Relaxed structures: LiCrMn3O8

In LiCrMn3O8, every Li atom was replaced by Na or Ag. Each began in the structure of LiCrMn3O8, and the atoms and the lattice relaxed within its symmetry.

LiCrMn3O8 (P-1), spin-polarized, unstable to distortion according to a learned potential, relaxed in PBEsol (VASP):
{"group": "P-1", "cell": {"a": 5.615, "b": 5.627, "c": 5.956, "alpha": 90.63, "beta": 118.07, "gamma": 119.28}, "sites": [["Cr", "1a", 0, 0, 0], ["Li", "1h", 0.5, 0.5, 0.5], ["Mn", "1c", 0, 0.5, 0], ["Mn", "1d", 0.5, 0, 0], ["Mn", "1e", 0.5, 0.5, 0], ["O", "2i", 0.0343, 0.7602, 0.7988], ["O", "2i", 0.0418, 0.274, 0.8046], ["O", "2i", 0.4649, 0.7327, 0.2017], ["O", "2i", 0.4723, 0.2408, 0.2021]]}
